Relaxed structures: YFe2SiP

In YFe2SiP, every Fe atom was replaced by Cr, Mn, Ni or Ru. Each began in the structure of YFe2SiP, and the atoms and the lattice relaxed within its symmetry.

YFe2SiP (I4mm), relaxed in r2SCAN+rVV10 (our DFT code):
{"group": "I4mm", "cell": {"a": 3.863, "c": 9.398}, "sites": [["Fe", "4b", 0, 0.5, 0.2545], ["P", "2a", 0, 0, 0.3648], ["Si", "2a", 0, 0, 0.6338], ["Y", "2a", 0, 0, 0.9993]]}

YFe2SiP (I4mm), relaxed in TM (VASP):
{"group": "I4mm", "cell": {"a": 3.855, "c": 9.367}, "sites": [["Fe", "4b", 0, 0.5, 0.2545], ["P", "2a", 0, 0, 0.3672], ["Si", "2a", 0, 0, 0.6313], ["Y", "2a", 0, 0, 0.9993]]}

YFe2SiP (I4mm), relaxed in HISS (our DFT code):
{"group": "I4mm", "cell": {"a": 3.869, "c": 9.198}, "sites": [["Fe", "4b", 0, 0.5, 0.2548], ["P", "2a", 0, 0, 0.3578], ["Si", "2a", 0, 0, 0.6397], ["Y", "2a", 0, 0, 0.9996]]}

YFe2SiP (I4mm), relaxed in HSE06 (our DFT code):
{"group": "I4mm", "cell": {"a": 3.871, "c": 9.291}, "sites": [["Fe", "4b", 0, 0.5, 0.2548], ["P", "2a", 0, 0, 0.3606], ["Si", "2a", 0, 0, 0.6375], ["Y", "2a", 0, 0, 0.9992]]}

YCr2SiP (I4mm), spin-polarized, not the ground state, relaxed in PBEsol (our DFT code):
{"group": "I4mm", "cell": {"a": 3.817, "c": 10.23}, "sites": [["Cr", "4b", 0, 0.5, 0.2536], ["P", "2a", 0, 0, 0.3812], ["Si", "2a", 0, 0, 0.6188], ["Y", "2a", 0, 0, 0.9996]]}

YCr2SiP (I4mm), spin-polarized, not the ground state, relaxed in r2SCAN+rVV10 (our DFT code):
{"group": "I4mm", "cell": {"a": 3.971, "c": 10.134}, "sites": [["Cr", "4b", 0, 0.5, 0.2532], ["P", "2a", 0, 0, 0.3784], ["Si", "2a", 0, 0, 0.6211], ["Y", "2a", 0, 0, 0.001]]}

YCr2SiP (I4mm), spin-polarized, not the ground state, relaxed in TM (VASP):
{"group": "I4mm", "cell": {"a": 3.827, "c": 10.246}, "sites": [["Cr", "4b", 0, 0.5, 0.2531], ["P", "2a", 0, 0, 0.3829], ["Si", "2a", 0, 0, 0.6181], ["Y", "2a", 0, 0, 0.9996]]}

YCr2SiP (I4mm), spin-polarized, not the ground state, relaxed in HSE06 (our DFT code) (doubtful):
{"group": "I4mm", "cell": {"a": 3.978, "c": 10.635}, "sites": [["Cr", "4b", 0, 0.5, 0.2514], ["P", "2a", 0, 0, 0.3912], ["Si", "2a", 0, 0, 0.6119], ["Y", "2a", 0, 0, 0.001]]}

YMn2SiP (I4mm), spin-polarized, relaxed in PBEsol (our DFT code):
{"group": "I4mm", "cell": {"a": 3.806, "c": 9.994}, "sites": [["Mn", "4b", 0, 0.5, 0.2538], ["P", "2a", 0, 0, 0.3783], ["Si", "2a", 0, 0, 0.6214], ["Y", "2a", 0, 0, 0.9994]]}

YMn2SiP (I4mm), spin-polarized, relaxed in r2SCAN+rVV10 (our DFT code):
{"group": "I4mm", "cell": {"a": 3.812, "c": 10.267}, "sites": [["Mn", "4b", 0, 0.5, 0.2521], ["P", "2a", 0, 0, 0.3852], ["Si", "2a", 0, 0, 0.6179], ["Y", "2a", 0, 0, 0.9996]]}

YMn2SiP (I4mm), spin-polarized, relaxed in TM (VASP):
{"group": "I4mm", "cell": {"a": 3.796, "c": 10.149}, "sites": [["Mn", "4b", 0, 0.5, 0.2521], ["P", "2a", 0, 0, 0.3841], ["Si", "2a", 0, 0, 0.6185], ["Y", "2a", 0, 0, 0]]}

YMn2SiP (I4mm), spin-polarized, relaxed in HSE06 (our DFT code) (doubtful):
{"group": "I4mm", "cell": {"a": 3.995, "c": 10.537}, "sites": [["Mn", "4b", 0, 0.5, 0.2508], ["P", "2a", 0, 0, 0.3915], ["Si", "2a", 0, 0, 0.6125], ["Y", "2a", 0, 0, 0.0012]]}

YNi2SiP (I4mm), relaxed in r2SCAN+rVV10 (our DFT code):
{"group": "I4mm", "cell": {"a": 3.877, "c": 9.437}, "sites": [["Ni", "4b", 0, 0.5, 0.2522], ["P", "2a", 0, 0, 0.3773], ["Si", "2a", 0, 0, 0.6259], ["Y", "2a", 0, 0, 0.9992]]}

YNi2SiP (I4mm), relaxed in TM (VASP):
{"group": "I4mm", "cell": {"a": 3.857, "c": 9.445}, "sites": [["Ni", "4b", 0, 0.5, 0.2525], ["P", "2a", 0, 0, 0.3783], ["Si", "2a", 0, 0, 0.6244], ["Y", "2a", 0, 0, 0.999]]}

YNi2SiP (I4mm), relaxed in HSE06 (our DFT code):
{"group": "I4mm", "cell": {"a": 3.894, "c": 9.377}, "sites": [["Ni", "4b", 0, 0.5, 0.2523], ["P", "2a", 0, 0, 0.3768], ["Si", "2a", 0, 0, 0.6264], ["Y", "2a", 0, 0, 0.9989]]}

YRu2SiP (I4mm), relaxed in PBEsol (our DFT code):
{"group": "I4mm", "cell": {"a": 4.069, "c": 9.488}, "sites": [["P", "2a", 0, 0, 0.3715], ["Ru", "4b", 0, 0.5, 0.2541], ["Si", "2a", 0, 0, 0.6272], ["Y", "2a", 0, 0, 0.9999]]}

YRu2SiP (I4mm), relaxed in r2SCAN+rVV10 (our DFT code):
{"group": "I4mm", "cell": {"a": 4.086, "c": 9.506}, "sites": [["P", "2a", 0, 0, 0.3711], ["Ru", "4b", 0, 0.5, 0.2538], ["Si", "2a", 0, 0, 0.6283], ["Y", "2a", 0, 0, 0.9998]]}

YRu2SiP (I4mm), relaxed in TM (VASP):
{"group": "I4mm", "cell": {"a": 4.076, "c": 9.501}, "sites": [["P", "2a", 0, 0, 0.3728], ["Ru", "4b", 0, 0.5, 0.2539], ["Si", "2a", 0, 0, 0.6261], ["Y", "2a", 0, 0, 0]]}

YRu2SiP (I4mm), relaxed in HISS (our DFT code):
{"group": "I4mm", "cell": {"a": 4.075, "c": 9.407}, "sites": [["P", "2a", 0, 0, 0.3691], ["Ru", "4b", 0, 0.5, 0.2539], ["Si", "2a", 0, 0, 0.6299], ["Y", "2a", 0, 0, 0.9999]]}

YRu2SiP (I4mm), relaxed in HSE06 (our DFT code):
{"group": "I4mm", "cell": {"a": 4.082, "c": 9.468}, "sites": [["P", "2a", 0, 0, 0.3697], ["Ru", "4b", 0, 0.5, 0.254], ["Si", "2a", 0, 0, 0.6293], ["Y", "2a", 0, 0, 0.9998]]}

YRu2SiP (I4mm), held on the lattice of YFe2SiP, relaxed in r2SCAN (our DFT code):
{"group": "I4mm", "cell": {"a": 3.871, "c": 9.429}, "sites": [["P", "2a", 0, 0, 0.3773], ["Ru", "4b", 0, 0.5, 0.2538], ["Si", "2a", 0, 0, 0.6224], ["Y", "2a", 0, 0, 0.9994]]}

YRu2SiP (I4mm), held on the lattice of YFe2SiP, relaxed in PBEsol (our DFT code):
{"group": "I4mm", "cell": {"a": 3.846, "c": 9.379}, "sites": [["P", "2a", 0, 0, 0.3783], ["Ru", "4b", 0, 0.5, 0.254], ["Si", "2a", 0, 0, 0.6209], ["Y", "2a", 0, 0, 0.9996]]}

YRu2SiP (I4mm), held on the lattice of YFe2SiP, relaxed in r2SCAN+rVV10 (our DFT code):
{"group": "I4mm", "cell": {"a": 3.863, "c": 9.397}, "sites": [["P", "2a", 0, 0, 0.3776], ["Ru", "4b", 0, 0.5, 0.2538], ["Si", "2a", 0, 0, 0.6221], ["Y", "2a", 0, 0, 0.9994]]}

YRu2SiP (I4mm), held on the lattice of YFe2SiP, relaxed in TM (VASP):
{"group": "I4mm", "cell": {"a": 3.855, "c": 9.367}, "sites": [["P", "2a", 0, 0, 0.3791], ["Ru", "4b", 0, 0.5, 0.2539], ["Si", "2a", 0, 0, 0.6202], ["Y", "2a", 0, 0, 0.9997]]}

YRu2SiP (I4mm), held on the lattice of YFe2SiP, relaxed in HSE06 (our DFT code):
{"group": "I4mm", "cell": {"a": 3.871, "c": 9.29}, "sites": [["P", "2a", 0, 0, 0.3758], ["Ru", "4b", 0, 0.5, 0.254], ["Si", "2a", 0, 0, 0.6235], ["Y", "2a", 0, 0, 0.9995]]}
